Crystal record: RuNiAl4 (I4/mmm)

This crystal was built from RuCuAl4 (I422; itself made from Al2Cu by substitution) by replacing Cu by Ni.

The geometry is from PBEsol (VASP, 500 eV cutoff) under symmetry constraints. Values from the machine-learned potential PET-OMat-S follow a separate relaxation.

Computing times, on virtual CPUs of a shared server
Method | k-points | One run
PBEsol (VASP) | 9×9×9 | 3.9 min on 1 CPU
PET-OMat-S | n/a | under 1 s on 1 CPU
One run is the wall time to compute the 6-atom cell from scratch, at fixed geometry with those k-points, plus any analysis of its bands, orbitals and charges, which differs between methods.

The density of states is a broadened average over interpolated bands, and can be 20% or more from the value at the Fermi level itself. The properties listed below are for a state with no moment on Ni.

data_RuNiAl4
_symmetry_space_group_name_H-M 'I4/mmm'
_symmetry_Int_Tables_number 139
_cell_length_a 5.929
_cell_length_b 5.929
_cell_length_c 5.413
_cell_angle_alpha 90
_cell_angle_beta 90
_cell_angle_gamma 90
loop_
_atom_site_label
_atom_site_fract_x
_atom_site_fract_y
_atom_site_fract_z
Al1 0.25 0.25 0.25
Ni1 0 0 0.5
Ru1 0 0 0

Property | PBEsol | PET-OMat-S
Formation energy (eV/atom) | −0.468 | −0.490
Volume per atom (Å³) | 15.86 | 16.18
Bulk modulus (GPa) | n/a | 117
Density of states at E_F (states/eV per atom) | 0.47 | n/a

It has no band gap in PBEsol.

At 0 K, PET-OMat-S finds no imaginary vibration in a supercell of 48 atoms.